Relaxed structures: BaSrSi

Films of BaSrSi with (100) faces were cut to different thicknesses. Each has the bulk's composition, and bare surfaces. Indices refer to the conventional cell of the ordered crystal (Pnma). The in-plane lattice was held at the bulk's, and all atoms relaxed.

BaSrSi (Pnma), relaxed in BLYP (our DFT code):
{"group": "Pnma", "cell": {"a": 8.774, "b": 5.326, "c": 9.776}, "sites": [["Ba", "4c", 0.0298, 0.25, 0.8281], ["Si", "4c", 0.2331, 0.75, 0.6042], ["Sr", "4c", 0.1417, 0.25, 0.4227]]}

The (100) surface of BaSrSi (Pnma), 4.2 Å film, relaxed in HSE06 (our DFT code):
6
Lattice="5.2527 0 0 0 9.6159 0 0 0 16.7623" pbc="T T F"
Ba 1.313 6.536 6.903
Sr 1.313 0.805 7.22
Si 3.94 8.508 7.822
Si 1.313 3.7 8.941
Sr 3.94 5.613 9.542
Ba 3.94 1.728 9.86

The (100) surface of BaSrSi (Pnma), 4.2 Å film, relaxed in PBEsol (GPAW):
6
Lattice="5.1641 0 0 0 9.5503 0 0 0 16.7623" pbc="T T F"
Ba 1.291 6.494 6.912
Sr 1.291 0.796 7.225
Si 3.873 8.451 7.865
Si 1.291 3.676 8.897
Sr 3.873 5.571 9.537
Ba 3.873 1.719 9.85

The (100) surface of BaSrSi (Pnma), 4.2 Å film, relaxed in r2SCAN (our DFT code):
6
Lattice="5.2516 0 0 0 9.6172 0 0 0 16.7623" pbc="T T F"
Ba 1.313 6.536 6.896
Sr 1.313 0.805 7.234
Si 3.939 8.51 7.831
Si 1.313 3.701 8.931
Sr 3.939 5.614 9.528
Ba 3.939 1.728 9.866

The (100) surface of BaSrSi (Pnma), 4.2 Å film, relaxed in BLYP (our DFT code):
6
Lattice="5.3265 0 0 0 9.7833 0 0 0 16.7623" pbc="T T F"
Ba 1.332 6.67 6.858
Sr 1.332 0.799 7.213
Si 3.995 8.657 7.833
Si 1.332 3.765 8.929
Sr 3.995 5.69 9.549
Ba 3.995 1.778 9.905

The (100) surface of BaSrSi (Pnma), 8.4 Å film, relaxed in HSE06 (our DFT code):
12
Lattice="5.2527 0 0 0 9.6159 0 0 0 20.971" pbc="T T F"
Ba 1.313 6.654 6.71
Sr 1.313 1.009 7.208
Si 3.94 8.555 7.959
Si 1.313 3.788 8.619
Sr 3.94 5.421 9.172
Ba 3.94 1.68 10.121
Ba 1.313 7.936 10.85
Sr 1.313 4.195 11.799
Si 3.94 5.828 12.352
Si 1.313 1.06 13.012
Sr 3.94 8.607 13.763
Ba 3.94 2.961 14.261

The (100) surface of BaSrSi (Pnma), 8.4 Å film, relaxed in PBEsol (GPAW):
12
Lattice="5.1641 0 0 0 9.5503 0 0 0 20.971" pbc="T T F"
Ba 1.291 6.597 6.762
Sr 1.291 0.962 7.243
Si 3.873 8.479 8.017
Si 1.291 3.726 8.638
Sr 3.873 5.381 9.192
Ba 3.873 1.65 10.133
Ba 1.291 7.9 10.838
Sr 1.291 4.169 11.779
Si 3.873 5.824 12.333
Si 1.291 1.071 12.954
Sr 3.873 8.588 13.728
Ba 3.873 2.953 14.209

The (100) surface of BaSrSi (Pnma), 8.4 Å film, relaxed in r2SCAN (our DFT code):
12
Lattice="5.2516 0 0 0 9.6172 0 0 0 20.971" pbc="T T F"
Ba 1.313 6.648 6.709
Sr 1.313 0.997 7.203
Si 3.939 8.555 7.963
Si 1.313 3.777 8.627
Sr 3.939 5.424 9.168
Ba 3.939 1.678 10.117
Ba 1.313 7.94 10.854
Sr 1.313 4.193 11.803
Si 3.939 5.84 12.344
Si 1.313 1.062 13.008
Sr 3.939 8.62 13.768
Ba 3.939 2.969 14.262

The (100) surface of BaSrSi (Pnma), 8.4 Å film, relaxed in BLYP (our DFT code):
12
Lattice="5.3265 0 0 0 9.7833 0 0 0 20.971" pbc="T T F"
Ba 1.332 6.787 6.631
Sr 1.332 1.014 7.114
Si 3.995 8.706 7.908
Si 1.332 3.826 8.587
Sr 3.995 5.512 9.157
Ba 3.995 1.683 10.067
Ba 1.332 8.101 10.904
Sr 1.332 4.272 11.814
Si 3.995 5.958 12.384
Si 1.332 1.077 13.063
Sr 3.995 8.77 13.857
Ba 3.995 2.997 14.34

The (100) surface of BaSrSi (Pnma), 12.6 Å film, relaxed in HSE06 (our DFT code):
18
Lattice="5.2527 0 0 0 9.6159 0 0 0 25.1797" pbc="T T F"
Ba 1.313 6.628 6.643
Sr 1.313 1.009 7.214
Si 3.94 8.526 7.949
Si 1.313 3.827 8.561
Sr 3.94 5.398 9.172
Ba 3.94 1.646 10.115
Ba 1.313 7.88 10.674
Sr 1.313 4.018 11.727
Si 3.94 5.764 12.467
Si 1.313 0.957 12.713
Sr 3.94 8.826 13.453
Ba 3.94 3.072 14.506
Ba 1.313 6.454 15.065
Sr 1.313 0.59 16.007
Si 3.94 8.635 16.619
Si 1.313 3.718 17.231
Sr 3.94 5.817 17.966
Ba 3.94 1.82 18.536

The (100) surface of BaSrSi (Pnma), 12.6 Å film, relaxed in PBEsol (GPAW):
18
Lattice="5.1641 0 0 0 9.5503 0 0 0 25.1797" pbc="T T F"
Ba 1.291 6.573 6.733
Sr 1.291 0.965 7.278
Si 3.873 8.458 8.044
Si 1.291 3.77 8.613
Sr 3.873 5.372 9.235
Ba 3.873 1.642 10.138
Ba 1.291 7.853 10.699
Sr 1.291 4.002 11.749
Si 3.873 5.757 12.473
Si 1.291 0.981 12.706
Sr 3.873 8.777 13.431
Ba 3.873 3.078 14.48
Ba 1.291 6.417 15.042
Sr 1.291 0.597 15.945
Si 3.873 8.545 16.567
Si 1.291 3.683 17.136
Sr 3.873 5.74 17.902
Ba 3.873 1.798 18.447

The (100) surface of BaSrSi (Pnma), 12.6 Å film, relaxed in r2SCAN (our DFT code):
18
Lattice="5.2516 0 0 0 9.6172 0 0 0 25.1797" pbc="T T F"
Ba 1.313 6.623 6.642
Sr 1.313 1.001 7.204
Si 3.939 8.53 7.953
Si 1.313 3.819 8.563
Sr 3.939 5.406 9.17
Ba 3.939 1.65 10.104
Ba 1.313 7.887 10.677
Sr 1.313 4.017 11.725
Si 3.939 5.771 12.455
Si 1.313 0.962 12.724
Sr 3.939 8.826 13.454
Ba 3.939 3.078 14.503
Ba 1.313 6.459 15.076
Sr 1.313 0.597 16.01
Si 3.939 8.627 16.617
Si 1.313 3.721 17.227
Sr 3.939 5.81 17.976
Ba 3.939 1.815 18.538

The (100) surface of BaSrSi (Pnma), 12.6 Å film, relaxed in BLYP (our DFT code):
18
Lattice="5.3265 0 0 0 9.7833 0 0 0 25.1797" pbc="T T F"
Ba 1.332 6.753 6.528
Sr 1.332 1.013 7.061
Si 3.995 8.676 7.864
Si 1.332 3.863 8.477
Sr 3.995 5.483 9.108
Ba 3.995 1.648 10.02
Ba 1.332 8.059 10.666
Sr 1.332 4.098 11.681
Si 3.995 5.882 12.455
Si 1.332 0.991 12.725
Sr 3.995 8.99 13.499
Ba 3.995 3.168 14.514
Ba 1.332 6.539 15.159
Sr 1.332 0.591 16.072
Si 3.995 8.754 16.703
Si 1.332 3.784 17.316
Sr 3.995 5.905 18.119
Ba 3.995 1.862 18.652

The (100) surface of BaSrSi (Pnma), 16.8 Å film, relaxed in HSE06 (our DFT code):
24
Lattice="5.2527 0 0 0 9.6159 0 0 0 29.3884" pbc="T T F"
Ba 1.313 6.589 6.608
Sr 1.313 0.972 7.164
Si 3.94 8.49 7.89
Si 1.313 3.783 8.546
Sr 3.94 5.367 9.149
Ba 3.94 1.598 10.068
Ba 1.313 7.851 10.637
Sr 1.313 3.982 11.712
Si 3.94 5.803 12.432
Si 1.313 0.913 12.667
Sr 3.94 8.866 13.458
Ba 3.94 3.106 14.494
Ba 1.313 6.51 14.895
Sr 1.313 0.75 15.931
Si 3.94 8.703 16.721
Si 1.313 3.813 16.956
Sr 3.94 5.634 17.676
Ba 3.94 1.765 18.751
Ba 1.313 8.018 19.321
Sr 1.313 4.249 20.24
Si 3.94 5.833 20.842
Si 1.313 1.126 21.498
Sr 3.94 8.644 22.224
Ba 3.94 3.027 22.781

The (100) surface of BaSrSi (Pnma), 16.8 Å film, relaxed in PBEsol (GPAW):
24
Lattice="5.1641 0 0 0 9.5503 0 0 0 29.3884" pbc="T T F"
Ba 1.291 6.544 6.736
Sr 1.291 0.937 7.266
Si 3.873 8.429 8.023
Si 1.291 3.735 8.631
Sr 3.873 5.345 9.248
Ba 3.873 1.597 10.128
Ba 1.291 7.829 10.7
Sr 1.291 3.97 11.768
Si 3.873 5.789 12.479
Si 1.291 0.94 12.696
Sr 3.873 8.811 13.474
Ba 3.873 3.082 14.485
Ba 1.291 6.468 14.903
Sr 1.291 0.74 15.915
Si 3.873 8.611 16.692
Si 1.291 3.761 16.91
Sr 3.873 5.58 17.621
Ba 3.873 1.722 18.688
Ba 1.291 7.953 19.261
Sr 1.291 4.205 20.14
Si 3.873 5.816 20.757
Si 1.291 1.121 21.365
Sr 3.873 8.613 22.122
Ba 3.873 3.006 22.652

The (100) surface of BaSrSi (Pnma), 16.8 Å film, relaxed in r2SCAN (our DFT code):
24
Lattice="5.2516 0 0 0 9.6172 0 0 0 29.3884" pbc="T T F"
Ba 1.313 6.59 6.606
Sr 1.313 0.97 7.156
Si 3.939 8.497 7.896
Si 1.313 3.781 8.547
Sr 3.939 5.378 9.146
Ba 3.939 1.605 10.059
Ba 1.313 7.86 10.636
Sr 1.313 3.983 11.709
Si 3.939 5.806 12.423
Si 1.313 0.919 12.674
Sr 3.939 8.863 13.459
Ba 3.939 3.105 14.487
Ba 1.313 6.513 14.901
Sr 1.313 0.754 15.93
Si 3.939 8.698 16.714
Si 1.313 3.812 16.965
Sr 3.939 5.634 17.679
Ba 3.939 1.757 18.752
Ba 1.313 8.012 19.33
Sr 1.313 4.239 20.242
Si 3.939 5.836 20.842
Si 1.313 1.12 21.492
Sr 3.939 8.647 22.232
Ba 3.939 3.028 22.782

The (100) surface of BaSrSi (Pnma), 16.8 Å film, relaxed in BLYP (our DFT code):
24
Lattice="5.3265 0 0 0 9.7833 0 0 0 29.3884" pbc="T T F"
Ba 1.332 6.731 6.45
Sr 1.332 0.986 6.972
Si 3.995 8.65 7.755
Si 1.332 3.829 8.411
Sr 3.995 5.456 9.032
Ba 3.995 1.603 9.927
Ba 1.332 8.023 10.598
Sr 1.332 4.061 11.608
Si 3.995 5.92 12.376
Si 1.332 0.949 12.632
Sr 3.995 9.037 13.453
Ba 3.995 3.201 14.461
Ba 1.332 6.583 14.927
Sr 1.332 0.746 15.936
Si 3.995 8.835 16.757
Si 1.332 3.864 17.013
Sr 3.995 5.723 17.781
Ba 3.995 1.76 18.791
Ba 1.332 8.18 19.461
Sr 1.332 4.328 20.356
Si 3.995 5.954 20.977
Si 1.332 1.133 21.633
Sr 3.995 8.798 22.417
Ba 3.995 3.052 22.938
